Tetragonal Zr4PdLi from first principles

Zr4PdLi was derived from Zr4PdAu (P4/mmm) by replacing Au by Li.

Method
Structure relaxed by r2SCAN in our DFT code. Also run on that structure: all-electron LDA (VWN)+SOC (FLEUR). Relaxed separately: the hybrid HSE06 (our DFT code) and PBEsol (our DFT code).

Computing times, on virtual CPUs of a shared AMD EPYC server
Method | k-points | One run
r2SCAN (our DFT code) | 11×11×4 | 38 s on 1 CPU
PBEsol (our DFT code) | 11×11×4 | 23 s on 1 CPU
LDA (VWN)+SOC (FLEUR) | 11×11×4 | not given
r2SCAN+SOC (our DFT code) | 11×11×4 | 74 s on 1 CPU
HSE06 (our DFT code) | 9×9×3 | 40 s on 4 CPUs
PBEsol+DMFT (w2dynamics) | 12×12×4 | not given
One run is the wall time to compute the 6-atom cell from scratch, at fixed geometry with those k-points, plus any analysis of its bands, orbitals and charges, which differs between methods. DMFT's k-points and times are for primitive cells, which can have fewer atoms, and one run covers its bands and all the iterations of its loop.

HSE06 tends to make a metal's bands too wide and its moments too large, so a GGA is often nearer to measurement. The density of states is a broadened average over interpolated bands, and can be 20% or more from the value at the Fermi level itself.

Properties
Property | Method and value
Formation energy (eV/atom) | r2SCAN gives −0.187, HSE06 gives −0.226, PBEsol gives −0.181
Volume per atom (Å³) | r2SCAN gives 20.68, HSE06 gives 20.66, PBEsol gives 19.89
Bulk modulus (GPa) | HSE06 gives 72, PBEsol gives 73
Density of states at E_F (states/eV per atom) | r2SCAN gives 0.51, HSE06 gives 0.41, PBEsol gives 0.58, LDA (VWN)+SOC gives 0.59
Shear modulus (GPa) | HSE06 gives 36, PBEsol gives 39
Debye temperature from elasticity (K) | HSE06 gives 287, PBEsol gives 296
Highest phonon at Γ (cm⁻¹) | r2SCAN gives 366, HSE06 gives 371, PBEsol gives 370

It has no band gap in r2SCAN, and the states at the Fermi level are mainly Zr d. It has none in HSE06 either. Dynamical mean-field theory (PBEsol+DMFT in w2dynamics; U = 5.1 eV and J = 0.7 eV on Pd d) describes the paramagnet at 600 K. Such results depend on U and J. The paramagnet is a Fermi liquid. It has a mass enhancement of 1.0 and no large unscreened d moment.

Stability
At 0 K, r2SCAN finds no imaginary vibration at the zone centre.

Structure
The crystal is tetragonal (P4/mmm). Its primitive cell in extended XYZ format, in Å:
6
Lattice="3.2975 0 0 0 3.2975 0 0 0 11.4114" pbc="T T T"
Zr 0 0 3.759
Zr 0 0 7.653
Zr 1.649 1.649 1.724
Zr 1.649 1.649 9.687
Pd 0 0 0
Li 1.649 1.649 5.706